Relaxed structures: Ta2WMoSe8

In Ta2WMoSe8, one Ta atom in 6 (site 2 of 2) was replaced by V, Nb or Sb. All runs used one cell of 36 atoms, in which the atoms and the lattice relaxed.

Ta2WMoSe8 (P3m1), relaxed in rVV10:
{"group": "P3m1", "cell": {"a": 3.426, "c": 26.147}, "sites": [["Mo", "1c", "2/3", "1/3", 0.8757], ["Se", "1b", "1/3", "2/3", 0.3086], ["Se", "1b", "1/3", "2/3", 0.44], ["Se", "1b", "1/3", "2/3", 0.8121], ["Se", "1b", "1/3", "2/3", 0.9393], ["Se", "1c", "2/3", "1/3", 0.0602], ["Se", "1c", "2/3", "1/3", 0.1879], ["Se", "1c", "2/3", "1/3", 0.5603], ["Se", "1c", "2/3", "1/3", 0.6917], ["Ta", "1b", "1/3", "2/3", 0.626], ["Ta", "1c", "2/3", "1/3", 0.3743], ["W", "1b", "1/3", "2/3", 0.124]]}

V substituting for Ta (site 2 of 2) in Ta2WMoSe8 (P3m1), 1 in 6, spin-polarized, relaxed in rVV10:
{"group": "P31m", "cell": {"a": 5.923, "c": 26.119}, "sites": [["Mo", "1a", 0, 0, 0.1243], ["Mo", "2b", "1/3", "2/3", 0.1243], ["Se", "1a", 0, 0, 0.3087], ["Se", "1a", 0, 0, 0.4403], ["Se", "1a", 0, 0, 0.8115], ["Se", "1a", 0, 0, 0.9394], ["Se", "2b", "1/3", "2/3", 0.3087], ["Se", "2b", "1/3", "2/3", 0.4404], ["Se", "2b", "1/3", "2/3", 0.8114], ["Se", "2b", "1/3", "2/3", 0.9394], ["Se", "3c", 0, 0.3261, 0.5614], ["Se", "3c", 0, 0.3262, 0.6901], ["Se", "3c", 0, 0.3333, 0.188], ["Se", "3c", 0, 0.3333, 0.0606], ["Ta", "2b", "1/3", "2/3", 0.6257], ["Ta", "3c", 0, 0.3334, 0.3746], ["V", "1a", 0, 0, 0.6258], ["W", "3c", 0, 0.3335, 0.8754]]}

Nb substituting for Ta (site 2 of 2) in Ta2WMoSe8 (P3m1), 1 in 6, relaxed in rVV10:
{"group": "P31m", "cell": {"a": 5.936, "c": 26.125}, "sites": [["Mo", "1a", 0, 0, 0.1243], ["Mo", "2b", "1/3", "2/3", 0.1243], ["Nb", "1a", 0, 0, 0.6257], ["Se", "1a", 0, 0, 0.3084], ["Se", "1a", 0, 0, 0.4399], ["Se", "1a", 0, 0, 0.8119], ["Se", "1a", 0, 0, 0.9397], ["Se", "2b", "1/3", "2/3", 0.3084], ["Se", "2b", "1/3", "2/3", 0.4398], ["Se", "2b", "1/3", "2/3", 0.812], ["Se", "2b", "1/3", "2/3", 0.9397], ["Se", "3c", 0, 0.3333, 0.188], ["Se", "3c", 0, 0.3333, 0.0607], ["Se", "3c", 0, 0.3343, 0.5599], ["Se", "3c", 0, 0.3343, 0.6914], ["Ta", "2b", "1/3", "2/3", 0.6256], ["Ta", "3c", 0, 0.3333, 0.3742], ["W", "3c", 0, 0.3333, 0.8759]]}

Sb substituting for Ta (site 2 of 2) in Ta2WMoSe8 (P3m1), 1 in 6, relaxed in rVV10:
{"group": "P31m", "cell": {"a": 5.999, "c": 26.12}, "sites": [["Mo", "1a", 0, 0, 0.1244], ["Mo", "2b", "1/3", "2/3", 0.1244], ["Sb", "1a", 0, 0, 0.6247], ["Se", "1a", 0, 0, 0.3079], ["Se", "1a", 0, 0, 0.4387], ["Se", "1a", 0, 0, 0.8134], ["Se", "1a", 0, 0, 0.9404], ["Se", "2b", "1/3", "2/3", 0.308], ["Se", "2b", "1/3", "2/3", 0.4383], ["Se", "2b", "1/3", "2/3", 0.8136], ["Se", "2b", "1/3", "2/3", 0.9404], ["Se", "3c", 0, 0.3333, 0.0612], ["Se", "3c", 0, 0.3334, 0.1876], ["Se", "3c", 0, 0.3653, 0.6935], ["Se", "3c", 0, 0.3667, 0.5574], ["Ta", "2b", "1/3", "2/3", 0.6256], ["Ta", "3c", 0, 0.333, 0.3732], ["W", "3c", 0, 0.3332, 0.877]]}
